Relaxed structures: MnFeCo2Ni

Biaxial strain was applied to MnFeCo2Ni in the (001) plane. Positive strain is tensile. Indices refer to the conventional cell of the ordered crystal (Fmm2). The atoms and the rest of the lattice relaxed, so that the only stress is the imposed one.

MnFeCo2Ni (Fmm2), -2.4% biaxial strain in the (001) plane, spin-polarized, relaxed in PBEsol (VASP):
{"group": "Fmm2", "cell": {"a": 2.726, "b": 3.792, "c": 19.952}, "sites": [["Co", "4a", 0, 0, 0.6007], ["Co", "4a", 0, 0, 0.7993], ["Fe", "4a", 0, 0, 0.3995], ["Mn", "4a", 0, 0, 0.0005], ["Ni", "4a", 0, 0, 0.2]]}

MnFeCo2Ni (Fmm2), -1.2% biaxial strain in the (001) plane, spin-polarized, relaxed in PBEsol (VASP):
{"group": "Fmm2", "cell": {"a": 2.76, "b": 3.839, "c": 19.775}, "sites": [["Co", "4a", 0, 0, 0.2007], ["Co", "4a", 0, 0, 0.3994], ["Fe", "4a", 0, 0, 0.6005], ["Mn", "4a", 0, 0, 0.9995], ["Ni", "4a", 0, 0, 0.8]]}

MnFeCo2Ni (Fmm2), +1.2% biaxial strain in the (001) plane, spin-polarized, relaxed in PBEsol (VASP):
{"group": "Fmm2", "cell": {"a": 2.827, "b": 3.932, "c": 19.411}, "sites": [["Co", "4a", 0, 0, 0.2006], ["Co", "4a", 0, 0, 0.3994], ["Fe", "4a", 0, 0, 0.6005], ["Mn", "4a", 0, 0, 0.9994], ["Ni", "4a", 0, 0, 0.8]]}

MnFeCo2Ni (Fmm2), +2.4% biaxial strain in the (001) plane, spin-polarized, relaxed in PBEsol (VASP):
{"group": "Fmm2", "cell": {"a": 2.86, "b": 3.979, "c": 19.227}, "sites": [["Co", "4a", 0, 0, 0.2007], ["Co", "4a", 0, 0, 0.3995], ["Fe", "4a", 0, 0, 0.6005], ["Mn", "4a", 0, 0, 0.9993], ["Ni", "4a", 0, 0, 0.8]]}

MnFeCo2Ni (Fmm2), +2.4% biaxial strain in the (001) plane, other dimensions held, spin-polarized, relaxed in PBEsol (VASP):
{"group": "Fmm2", "cell": {"a": 2.86, "b": 3.979, "c": 19.594}, "sites": [["Co", "4a", 0, 0, 0.2007], ["Co", "4a", 0, 0, 0.3994], ["Fe", "4a", 0, 0, 0.6006], ["Mn", "4a", 0, 0, 0.9993], ["Ni", "4a", 0, 0, 0.8]]}
